Relaxed structures: GeTe

Superlattices of GeTe and SnTe were built with (0001) interfaces. Each has n planes of Ge and then n of Sn, and n was varied. Each stands free: its atoms and lattice relaxed, so the two kinds of layer share one in-plane lattice. The two pure crystals are given unstrained, in the same structure.

SnGeTe2 (R3m), 1 + 1 superlattice, relaxed in PBEsol:
{"group": "R3m", "cell": {"a": 4.297, "c": 21.409}, "sites": [["Ge", "3a", 0, 0, 0.0013], ["Sn", "3a", 0, 0, 0.5014], ["Te", "3a", 0, 0, 0.2653], ["Te", "3a", 0, 0, 0.7531]]}

SnGeTe2 (R3m), 2 + 2 superlattice, relaxed in PBEsol:
{"group": "R3m", "cell": {"a": 4.296, "c": 42.892}, "sites": [["Ge", "3a", 0, 0, 0.2534], ["Ge", "3a", 0, 0, 0.9977], ["Sn", "3a", 0, 0, 0.5034], ["Sn", "3a", 0, 0, 0.7477], ["Te", "3a", 0, 0, 0.1296], ["Te", "3a", 0, 0, 0.3738], ["Te", "3a", 0, 0, 0.6298], ["Te", "3a", 0, 0, 0.8855]]}

SnGeTe2 (P3m1), 3 + 3 superlattice, relaxed in PBEsol:
{"group": "P3m1", "cell": {"a": 4.29, "c": 21.58}, "sites": [["Ge", "1a", 0, 0, 0.3213], ["Ge", "1b", "1/3", "2/3", 0.0103], ["Ge", "1c", "2/3", "1/3", 0.1657], ["Sn", "1a", 0, 0, 0.844], ["Sn", "1b", "1/3", "2/3", 0.4882], ["Sn", "1c", "2/3", "1/3", 0.6663], ["Te", "1a", 0, 0, 0.0785], ["Te", "1a", 0, 0, 0.5683], ["Te", "1b", "1/3", "2/3", 0.2342], ["Te", "1b", "1/3", "2/3", 0.7463], ["Te", "1c", "2/3", "1/3", 0.3895], ["Te", "1c", "2/3", "1/3", 0.9243]]}

SnGeTe2 (R3m), 4 + 4 superlattice, relaxed in PBEsol:
{"group": "R3m", "cell": {"a": 4.295, "c": 85.91}, "sites": [["Ge", "3a", 0, 0, 0.0038], ["Ge", "3a", 0, 0, 0.1207], ["Ge", "3a", 0, 0, 0.376], ["Ge", "3a", 0, 0, 0.7484], ["Sn", "3a", 0, 0, 0.2511], ["Sn", "3a", 0, 0, 0.4957], ["Sn", "3a", 0, 0, 0.6288], ["Sn", "3a", 0, 0, 0.8735], ["Te", "3a", 0, 0, 0.06], ["Te", "3a", 0, 0, 0.1825], ["Te", "3a", 0, 0, 0.3157], ["Te", "3a", 0, 0, 0.4324], ["Te", "3a", 0, 0, 0.5603], ["Te", "3a", 0, 0, 0.6876], ["Te", "3a", 0, 0, 0.8046], ["Te", "3a", 0, 0, 0.9379]]}
